YSc2Pd4In (R-3m)

The starting structure is a calculated one from the Alexandria database (agm004792975).

Our DFT code relaxed the cell in r2SCAN, with our DFT code's soft PAW datasets, plane waves to 500 eV, Gaussian smearing of 0.1 eV. That geometry also served for the hybrid HSE06 (our DFT code). A copy was also relaxed with PBEsol (our DFT code) and the machine-learned potential MACE-MPA-0.

Computing times, on virtual CPUs of a shared AMD EPYC server
Method | k-points | One run
r2SCAN (our DFT code) | 9×9×9 | 76 s on 1 CPU
r2SCAN (VASP) | 9×9×9 | not given
PBEsol (our DFT code) | 9×9×9 | 49 s on 1 CPU
MS-PBEl (VASP) | 9×9×9 | not given
r2SCAN+D3(BJ) (our DFT code) | 9×9×9 | 58 s on 1 CPU
HSE06 (our DFT code) | 9×9×9 | 44 s on 16 CPUs
MACE-MPA-0 | n/a | under 1 s on 1 CPU
One run is the wall time to compute the 8-atom cell from scratch, at fixed geometry with those k-points, plus any analysis of its bands, orbitals and charges, which differs between methods.

HSE06 tends to make a metal's bands too wide and its moments too large, so a GGA is often nearer to measurement. The density of states is a broadened average over interpolated bands, and can be 20% or more from the value at the Fermi level itself.

data_YSc2Pd4In
_symmetry_space_group_name_H-M 'R-3m'
_symmetry_Int_Tables_number 166
_cell_length_a 4.714
_cell_length_b 4.714
_cell_length_c 23.152
_cell_angle_alpha 90
_cell_angle_beta 90
_cell_angle_gamma 120
loop_
_atom_site_label
_atom_site_fract_x
_atom_site_fract_y
_atom_site_fract_z
Sc1 0 0 0.244
Y1 0 0 0
Pd1 0 0 0.1238
Pd2 0 0 0.3775
In1 0 0 0.5

Property | r2SCAN | HSE06 | PBEsol | MACE-MPA-0
Formation energy (eV/atom) | −0.873 | n/a | −0.833 | −0.831
Volume per atom (Å³) | 18.56 | n/a | 18.09 | 19.01
Bulk modulus (GPa) | n/a | n/a | 120 | 92
Density of states at E_F (states/eV per atom) | 0.52 | 0.41 | 0.55 | n/a
Shear modulus (GPa) | n/a | n/a | 34 | 27
Debye temperature from elasticity (K) | n/a | n/a | 260 | 232
Highest phonon at Γ (cm⁻¹) | n/a | n/a | 210 | 171

It has no band gap in r2SCAN. It has none in HSE06 either.

At 0 K, PBEsol finds no imaginary vibration at the zone centre.